Crystal record: BaSc2NbO6 (R32)

BaSc2NbO6 was built from SrSc2HfO6 (R32; itself made from LaAlO3 by substitution) by replacing Hf by Nb, then replacing Sr by Ba.

We optimised the atoms and lattice with plane-wave PBEsol, keeping the symmetry. For comparison we relaxed it with the machine-learned potential SevenNet-l3i5.

Computing times, on virtual CPUs of a shared Intel Xeon (Granite Rapids) server
Method | k-points | One run
PBEsol | 7×7×7 | 34 s on 1 CPU
r2SCAN | 7×7×7 | 54 s on 1 CPU
SevenNet-l3i5 | n/a | 1 s on 1 CPU
One run is the wall time to compute the 10-atom cell from scratch, at fixed geometry with those k-points, plus any analysis of its bands, orbitals and charges, which differs between methods.

A machine-learned potential finds that this structure, once disturbed, distorts and gains at least 112 meV per atom. The density of states is a broadened average over interpolated bands, and can be 20% or more from the value at the Fermi level itself.

data_BaSc2NbO6
_symmetry_space_group_name_H-M 'R32'
_symmetry_Int_Tables_number 155
_cell_length_a 5.678
_cell_length_b 5.678
_cell_length_c 14.001
_cell_angle_alpha 90
_cell_angle_beta 90
_cell_angle_gamma 120
loop_
_atom_site_label
_atom_site_fract_x
_atom_site_fract_y
_atom_site_fract_z
O1 0 0.3405 0
O2 0 0.56 0.5
Sc1 0 0 0.243
Ba1 0 0 0.5
Nb1 0 0 0

Formation energy (eV/atom): PBEsol gives −2.918, SevenNet-l3i5 gives −2.852
Volume per atom (Å³): PBEsol gives 13.03, SevenNet-l3i5 gives 13.82
Density of states at E_F (states/eV per atom): PBEsol gives 0.63

It has no band gap in PBEsol, and the states at the Fermi level are mainly Nb d.

At 0 K, SevenNet-l3i5 finds it unstable, with imaginary vibration at the zone centre (down to 221i cm⁻¹).